Relaxed structures: Ba2RuRhGe2

In Ba2RuRhGe2, one Rh atom in 4 was replaced by Ni or Pt. All runs used one cell of 24 atoms, in which the atoms and the lattice relaxed.

Ba2RuRhGe2 (P-4m2), relaxed in r2SCAN (VASP):
{"group": "P-4m2", "cell": {"a": 4.315, "c": 8.921}, "sites": [["Ba", "2g", 0, 0.5, 0.2947], ["Ge", "2g", 0, 0.5, 0.8657], ["Rh", "1b", 0.5, 0.5, 0], ["Ru", "1a", 0, 0, 0]]}

Ba2RuRhGe2 (P-4m2), relaxed in HSEsol (our DFT code):
{"group": "P-4m2", "cell": {"a": 4.279, "c": 8.556}, "sites": [["Ba", "2g", 0, 0.5, 0.2996], ["Ge", "2g", 0, 0.5, 0.8631], ["Rh", "1b", 0.5, 0.5, 0], ["Ru", "1a", 0, 0, 0]]}

Ba2RuRhGe2 (P-4m2), relaxed in HSE06 (our DFT code) (doubtful: it relaxed to a cell whose proportions differ from the given one's by over 8%):
{"group": "P-4m2", "cell": {"a": 4.296, "c": 9.523}, "sites": [["Ba", "2g", 0, 0.5, 0.2815], ["Ge", "2g", 0, 0.5, 0.8781], ["Rh", "1b", 0.5, 0.5, 0], ["Ru", "1a", 0, 0, 0]]}

Ni substituting for Rh in Ba2RuRhGe2 (P-4m2), 1 in 4, relaxed in PBEsol (our DFT code):
{"group": "I-4m2", "cell": {"a": 8.502, "c": 16.929}, "sites": [["Ba", "8i", 0, 0.2497, 0.8469], ["Ba", "8i", 0, 0.2506, 0.3474], ["Ge", "8i", 0, 0.2447, 0.0727], ["Ge", "8i", 0, 0.2516, 0.5721], ["Ni", "2a", 0, 0, 0], ["Rh", "2b", 0, 0, 0.5], ["Rh", "4f", 0, 0.5, 0.0021], ["Ru", "8g", 0.2486, 0.2486, 0]]}

Ni substituting for Rh in Ba2RuRhGe2 (P-4m2), 1 in 4, relaxed in HSEsol (our DFT code):
{"group": "I-4m2", "cell": {"a": 8.467, "c": 17.68}, "sites": [["Ba", "8i", 0, 0.2495, 0.8516], ["Ba", "8i", 0, 0.2504, 0.3519], ["Ge", "8i", 0, 0.2449, 0.0676], ["Ge", "8i", 0, 0.2519, 0.5663], ["Ni", "2a", 0, 0, 0], ["Rh", "2b", 0, 0, 0.5], ["Rh", "4f", 0, 0.5, 0.0024], ["Ru", "8g", 0.2482, 0.2482, 0]]}

Ni substituting for Rh in Ba2RuRhGe2 (P-4m2), 1 in 4, relaxed in HSE06 (our DFT code) (doubtful: it relaxed to a cell whose proportions differ from the given one's by over 8%):
{"group": "I-4m2", "cell": {"a": 8.504, "c": 19.328}, "sites": [["Ba", "8i", 0, 0.2498, 0.8584], ["Ba", "8i", 0, 0.2504, 0.3589], ["Ge", "8i", 0, 0.2452, 0.0617], ["Ge", "8i", 0, 0.2523, 0.5603], ["Ni", "2a", 0, 0, 0], ["Rh", "2b", 0, 0, 0.5], ["Rh", "4f", 0, 0.5, 0.0024], ["Ru", "8g", 0.248, 0.248, 0]]}

Pt substituting for Rh in Ba2RuRhGe2 (P-4m2), 1 in 4, relaxed in PBEsol (our DFT code) (doubtful):
{"group": "I-4m2", "cell": {"a": 8.549, "c": 16.798}, "sites": [["Ba", "8i", 0, 0.2473, 0.3462], ["Ba", "8i", 0, 0.2513, 0.8467], ["Ge", "8i", 0, 0.2512, 0.572], ["Ge", "8i", 0, 0.2535, 0.076], ["Pt", "2a", 0, 0, 0], ["Rh", "2b", 0, 0, 0.5], ["Rh", "4f", 0, 0.5, 0.0012], ["Ru", "8g", 0.2486, 0.2486, 0]]}

Pt substituting for Rh in Ba2RuRhGe2 (P-4m2), 1 in 4, relaxed in HSEsol (our DFT code):
{"group": "I-4m2", "cell": {"a": 8.516, "c": 17.394}, "sites": [["Ba", "8i", 0, 0.2475, 0.3501], ["Ba", "8i", 0, 0.2512, 0.8505], ["Ge", "8i", 0, 0.2514, 0.5669], ["Ge", "8i", 0, 0.2534, 0.0712], ["Pt", "2a", 0, 0, 0], ["Rh", "2b", 0, 0, 0.5], ["Rh", "4f", 0, 0.5, 0.0012], ["Ru", "8g", 0.2485, 0.2485, 0]]}

Pt substituting for Rh in Ba2RuRhGe2 (P-4m2), 1 in 4, relaxed in HSE06 (our DFT code) (doubtful: it relaxed to a cell whose proportions differ from the given one's by over 8%):
{"group": "I-4m2", "cell": {"a": 8.547, "c": 19.277}, "sites": [["Ba", "8i", 0, 0.2482, 0.3584], ["Ba", "8i", 0, 0.2507, 0.8586], ["Ge", "8i", 0, 0.2514, 0.56], ["Ge", "8i", 0, 0.2534, 0.0638], ["Pt", "2a", 0, 0, 0], ["Rh", "2b", 0, 0, 0.5], ["Rh", "4f", 0, 0.5, 0.001], ["Ru", "8g", 0.2487, 0.2487, 0]]}
